Crystal record: GdPd2GaSi2 (Cmmm)

This crystal was modelled from GdPd2Al3 (P6/mmm) by replacing Al by Ga, then replacing 66.7% of the Ga by Si in an ordered pattern.

How was it computed?
PBEsol: plane-wave DFT (our DFT code), gave the structure
PBEsol+SOC: plane-wave DFT (VASP), at the PBEsol geometry
PET-OMat-S: machine-learned potential, relaxed for itself

Computing times, on virtual CPUs of a shared Intel Xeon server
Method | k-points | One run
PBEsol (our DFT code) | 8×8×9 | 3.2 min on 1 CPU
PBEsol+SOC (VASP) | 8×8×9 | not given
r2SCAN (our DFT code) | 8×8×9 | 2.2 min on 2 CPUs
PET-OMat-S | n/a | under 1 s on 1 CPU
One run is the wall time to compute the 6-atom cell from scratch, at fixed geometry with those k-points, plus any analysis of its bands, orbitals and charges, which differs between methods.

PBEsol: Without U the 4f levels lie too near the Fermi level. PBEsol+SOC: Without U the 4f levels lie too near the Fermi level; the spins' axis needn't be the easy one; such a functional's orbital moments tend to be too small, by 30 to 50% in metallic Fe and Co and several times over in CoO; the orbital moments and any gap depend on which of an open shell's states the run finds, which needn't be the lowest. Bulk GdPd2GaSi2 was computed with parallel spins. At its relaxed geometry under PBEsol, the lower of two antiparallel starts ends within 15 meV per magnetic atom, so the true order is left open.

Where are the atoms?
The crystal is orthorhombic (Cmmm). Its primitive cell in extended XYZ format, in Å:
6
Lattice="5.297 0.0473 0 -2.6075 4.5163 0 0 0 4.0867" pbc="T T T"
Si 2.648 0.024 2.043
Si 1.345 2.282 2.043
Ga -1.304 2.258 2.043
Pd 0.074 3.053 0
Pd 2.616 1.51 0
Gd 0 0 0

What does the calculation predict?
Formation energy (eV/atom): PBEsol gives −0.744, PET-OMat-S gives −0.665
Spin moment per atom (μB): PBEsol gives 1.16, PBEsol+SOC gives 1.15
Volume per atom (Å³): PBEsol gives 16.38, PET-OMat-S gives 17.13
Bulk modulus (GPa): PBEsol gives 135, PET-OMat-S gives 112

It has no band gap in PBEsol.

What is known of its stability?
At 0 K, PBEsol finds no imaginary vibration at the zone centre. Its PBEsol energy of mixing from GdPd2Ga3 and GdPd2Si3 in the P6/mmm structure is −19 meV/atom.